Pb3Zn2S3Se2 (R3m)

Pb3Zn2S3Se2 was built from Pb3Cd2S3Se2 (R3m; itself made from PbS by substitution) by replacing Cd by Zn.

Structure relaxed by PBE in the program Quantum ESPRESSO. Relaxed separately: the machine-learned potential PET-OMat-S.

Computing times, on virtual CPUs of a shared server
Method | k-points | One run
PBE (Quantum ESPRESSO) | 7×7×7 | 6.1 min on 8 CPUs
PET-OMat-S | n/a | under 1 s on 1 CPU
One run is the wall time to compute the 10-atom cell from scratch, at fixed geometry with those k-points, plus any analysis of its bands, orbitals and charges, which differs between methods.

A machine-learned potential finds that this structure, once disturbed, distorts and gains at least 108 meV per atom. Spin-orbit coupling is left out of the properties listed below, though the crystal holds Pb. The formation energy's elemental references include the S8 molecule.

The crystal is trigonal (R3m). Its primitive cell in extended XYZ format, in Å:
10
Lattice="-1.9972 3.4593 0 1.9972 3.4593 0 -1.9972 -1.1531 -19.2135" pbc="T T T"
S 0 2.306 -12.342
S 0 4.612 -9.141
S 0 2.306 -1.781
Se -1.997 3.459 -16.812
Se -1.997 3.459 -6.058
Zn -1.997 3.459 -11.836
Zn 0 2.306 -8.603
Pb -1.997 3.459 -0.306
Pb -1.997 1.153 -15.169
Pb 0 4.612 -4.414

Zn has 3 S at 2.36 to 2.37 Å.

At 0 K, PET-OMat-S finds it unstable, with imaginary vibration at the zone centre (down to 37i cm⁻¹).

Property | Method and value
Band gap (eV) | PBE gives 0.26
Formation energy (eV/atom) | PBE gives −0.472, PET-OMat-S gives −0.471
Volume per atom (Å³) | PBE gives 26.55, PET-OMat-S gives 26.66